Monoclinic Sr4SeSI4 from first principles

Sr4SeSI4 was modelled from Sr2TeI2 (C2/m) by replacing Te by S, then replacing 50% of the S by Se in an ordered pattern.

How was it computed?
The geometry is from r2SCAN+D3(BJ) (VASP, 450 eV cutoff) under symmetry constraints. Single-point runs followed with the hybrid HSE06+D3(BJ) (VASP).

Computing times, on virtual CPUs of a shared Intel Xeon server
Method | k-points | One run
r2SCAN+D3(BJ) (VASP) | 5×5×5 | not given
r2SCAN+D3(BJ) (GPAW) | 5×5×5 | 11 min on 8 CPUs
GLLB-SC (GPAW) | 5×5×5 | 17 min on 2 CPUs
TASK (GPAW) | 5×5×5 | 15 min on 6 CPUs
Hartree-Fock (VASP) | 3×3×3 | not given
HSE06+D3(BJ) (VASP) | 3×3×3 | not given
One run is the wall time to compute the 10-atom cell from scratch, at fixed geometry with those k-points, plus any analysis of its bands, orbitals and charges, which differs between methods.

Spin-orbit coupling is left out of the properties listed below, though the crystal holds I. The formation energy's elemental references include the I2 molecule and the S8 molecule.

Where are the atoms?
data_Sr4SeSI4
_symmetry_space_group_name_H-M 'C2/m'
_symmetry_Int_Tables_number 12
_cell_length_a 22.882
_cell_length_b 4.515
_cell_length_c 7.822
_cell_angle_alpha 90
_cell_angle_beta 109.97
_cell_angle_gamma 90
loop_
_atom_site_label
_atom_site_fract_x
_atom_site_fract_y
_atom_site_fract_z
Sr1 0.079 0 0.4168
Sr2 0.4192 0 0.0905
Se1 0 0 0
S1 0 0.5 0.5
I1 0.3317 0 0.664
I2 0.8292 0 0.164

What does the calculation predict?
Property | Method and value
Band gap (eV) | r2SCAN+D3(BJ) gives 3.27, HSE06+D3(BJ) gives 3.79
Formation energy (eV/atom) | r2SCAN+D3(BJ) gives −2.282
Volume per atom (Å³) | r2SCAN+D3(BJ) gives 37.98
Bulk modulus (GPa) | r2SCAN+D3(BJ) gives 18

In r2SCAN+D3(BJ) the gap is indirect; the valence edge is mainly I p and Se p; the conduction edge is mainly Sr d. Hartree-Fock typically makes a semiconductor's gap 5.9 eV too wide. Hartree-Fock in the program VASP disagrees on the band gap, giving 9.71 eV. GLLB-SC in the program GPAW disagrees on the band gap, giving 5.26 eV.

What is known of its stability?
At 0 K, rev-vdW-DF2 in the program VASP finds no imaginary vibration at the zone centre.